Relaxed structures: ZrSnTe10

Hydrostatic pressure was applied to ZrSnTe10. The atoms and the lattice relaxed at each pressure.

ZrSnTe10 (Amm2), at 2 GPa, relaxed in r2SCAN+rVV10 (VASP):
{"group": "Amm2", "cell": {"a": 12.521, "b": 4.045, "c": 15.092}, "sites": [["Sn", "2b", 0.5, 0, 0.1566], ["Te", "2a", 0, 0, 0.172], ["Te", "2b", 0.5, 0, 0.8693], ["Te", "4c", 0.1139, 0, 0.4297], ["Te", "4c", 0.1959, 0, 0.7112], ["Te", "4c", 0.3312, 0, 0.302], ["Te", "4c", 0.3848, 0, 0.5474], ["Zr", "2a", 0, 0, 0.8216]]}

ZrSnTe10 (Amm2), at 2 GPa, relaxed in rev-vdW-DF2 (VASP):
{"group": "Amm2", "cell": {"a": 12.91, "b": 3.932, "c": 14.937}, "sites": [["Sn", "2b", 0.5, 0, 0.1712], ["Te", "2a", 0, 0, 0.1661], ["Te", "2b", 0.5, 0, 0.8624], ["Te", "4c", 0.115, 0, 0.4287], ["Te", "4c", 0.1896, 0, 0.7071], ["Te", "4c", 0.3205, 0, 0.3082], ["Te", "4c", 0.3901, 0, 0.5455], ["Zr", "2a", 0, 0, 0.8211]]}

ZrSnTe10 (Amm2), at 4 GPa, relaxed in r2SCAN+rVV10 (VASP):
{"group": "Amm2", "cell": {"a": 12.404, "b": 3.995, "c": 14.674}, "sites": [["Sn", "2b", 0.5, 0, 0.1589], ["Te", "2a", 0, 0, 0.1665], ["Te", "2b", 0.5, 0, 0.8709], ["Te", "4c", 0.1161, 0, 0.4323], ["Te", "4c", 0.1949, 0, 0.7076], ["Te", "4c", 0.3294, 0, 0.3034], ["Te", "4c", 0.3833, 0, 0.5476], ["Zr", "2a", 0, 0, 0.8218]]}

ZrSnTe10 (Amm2), at 4 GPa, relaxed in rev-vdW-DF2 (VASP) (doubtful: it relaxed to a cell whose proportions differ from the given one's by over 8%):
{"group": "Amm2", "cell": {"a": 13.073, "b": 3.827, "c": 14.289}, "sites": [["Sn", "2b", 0.5, 0, 0.1807], ["Te", "2a", 0, 0, 0.1561], ["Te", "2b", 0.5, 0, 0.8602], ["Te", "4c", 0.1141, 0, 0.4318], ["Te", "4c", 0.1876, 0, 0.7006], ["Te", "4c", 0.3135, 0, 0.3135], ["Te", "4c", 0.3909, 0, 0.5466], ["Zr", "2a", 0, 0, 0.8179]]}

ZrSnTe10 (Amm2), at 6 GPa, relaxed in r2SCAN+rVV10 (VASP):
{"group": "Amm2", "cell": {"a": 12.329, "b": 3.942, "c": 14.39}, "sites": [["Sn", "2b", 0.5, 0, 0.1606], ["Te", "2a", 0, 0, 0.1627], ["Te", "2b", 0.5, 0, 0.872], ["Te", "4c", 0.1176, 0, 0.4341], ["Te", "4c", 0.1942, 0, 0.7051], ["Te", "4c", 0.3281, 0, 0.3047], ["Te", "4c", 0.3818, 0, 0.5476], ["Zr", "2a", 0, 0, 0.822]]}

ZrSnTe10 (Amm2), at 6 GPa, relaxed in rev-vdW-DF2 (VASP) (doubtful: it relaxed to a cell whose proportions differ from the given one's by over 8%):
{"group": "Amm2", "cell": {"a": 13.076, "b": 3.759, "c": 13.916}, "sites": [["Sn", "2b", 0.5, 0, 0.1845], ["Te", "2a", 0, 0, 0.1497], ["Te", "2b", 0.5, 0, 0.8633], ["Te", "4c", 0.1145, 0, 0.4324], ["Te", "4c", 0.1883, 0, 0.6957], ["Te", "4c", 0.3116, 0, 0.3166], ["Te", "4c", 0.3889, 0, 0.5492], ["Zr", "2a", 0, 0, 0.8148]]}

ZrSnTe10 (Amm2), at 8 GPa, relaxed in r2SCAN+rVV10 (VASP):
{"group": "Amm2", "cell": {"a": 12.484, "b": 3.845, "c": 14.043}, "sites": [["Sn", "2b", 0.5, 0, 0.1713], ["Te", "2a", 0, 0, 0.1568], ["Te", "2b", 0.5, 0, 0.8671], ["Te", "4c", 0.1201, 0, 0.4342], ["Te", "4c", 0.19, 0, 0.7], ["Te", "4c", 0.3206, 0, 0.3086], ["Te", "4c", 0.385, 0, 0.5487], ["Zr", "2a", 0, 0, 0.8219]]}

ZrSnTe10 (Amm2), at 8 GPa, relaxed in rev-vdW-DF2 (VASP) (doubtful: it relaxed to a cell whose proportions differ from the given one's by over 8%):
{"group": "Amm2", "cell": {"a": 13.057, "b": 3.697, "c": 13.673}, "sites": [["Sn", "2b", 0.5, 0, 0.1856], ["Te", "2a", 0, 0, 0.1456], ["Te", "2b", 0.5, 0, 0.866], ["Te", "4c", 0.115, 0, 0.4331], ["Te", "4c", 0.189, 0, 0.6928], ["Te", "4c", 0.311, 0, 0.3186], ["Te", "4c", 0.3865, 0, 0.5504], ["Zr", "2a", 0, 0, 0.8129]]}
